Relaxed structures: BeAl2SiN4

In BeAl2SiN4, every Al atom was replaced by Ga or In. Each began in the structure of BeAl2SiN4, and the atoms and the lattice relaxed within its symmetry.

BeAl2SiN4 (I-42m), relaxed in OFR2 (VASP):
{"group": "I-42m", "cell": {"a": 4.231, "c": 8.471}, "sites": [["Al", "4d", 0, 0.5, 0.25], ["Be", "2a", 0, 0, 0], ["N", "8i", 0.2444, 0.2444, 0.6168], ["Si", "2b", 0, 0, 0.5]]}

BeGa2SiN4 (I-42m), relaxed in OFR2 (VASP):
{"group": "I-42m", "cell": {"a": 4.284, "c": 8.595}, "sites": [["Be", "2a", 0, 0, 0], ["Ga", "4d", 0, 0.5, 0.25], ["N", "8i", 0.2454, 0.2454, 0.6114], ["Si", "2b", 0, 0, 0.5]]}

BeIn2SiN4 (I-42m), relaxed in OFR2 (VASP):
{"group": "I-42m", "cell": {"a": 4.496, "c": 9.257}, "sites": [["Be", "2a", 0, 0, 0], ["In", "4d", 0, 0.5, 0.25], ["N", "8i", 0.2427, 0.2427, 0.5972], ["Si", "2b", 0, 0, 0.5]]}

BeGa2SiN4 (I-42m), held on the lattice of BeAl2SiN4, relaxed in OFR2 (VASP):
{"group": "I-42m", "cell": {"a": 4.231, "c": 8.471}, "sites": [["Be", "2a", 0, 0, 0], ["Ga", "4d", 0, 0.5, 0.25], ["N", "8i", 0.247, 0.247, 0.6109], ["Si", "2b", 0, 0, 0.5]]}
